Relaxed structures: NbSnS4

Sheets with different numbers of (100) layers were taken from layered NbSnS4, stacked as in the bulk. Indices refer to the conventional cell of the ordered crystal (P2/m). On the hexagonal axes of the simpler crystal in which Nb and Sn aren't told apart, (100) is of the type {0001}. Each sheet stands free in vacuum, and its atoms and in-plane lattice relaxed.

A sheet of NbSnS4 (P2/m), 3 layers, relaxed in PBE+D3(BJ):
18
Lattice="6.4538 0 0 0 3.5072 0 0 0 27.1038" pbc="T T F"
S 1.917 0 6.448
S 5.472 1.754 6.519
Sn 3.212 1.754 7.771
Nb 6.396 0 8.084
S 4.378 0 9.353
S 1.062 1.754 9.393
S 2.062 0 12.102
S 5.498 1.754 12.11
Nb 0.068 0 13.552
Sn 3.295 1.754 13.552
S 4.527 0 15.001
S 1.092 1.754 14.993
S 5.528 1.754 17.711
S 2.211 0 17.751
Nb 0.194 0 19.02
Sn 3.377 1.754 19.333
S 1.118 1.754 20.585
S 4.672 0 20.655
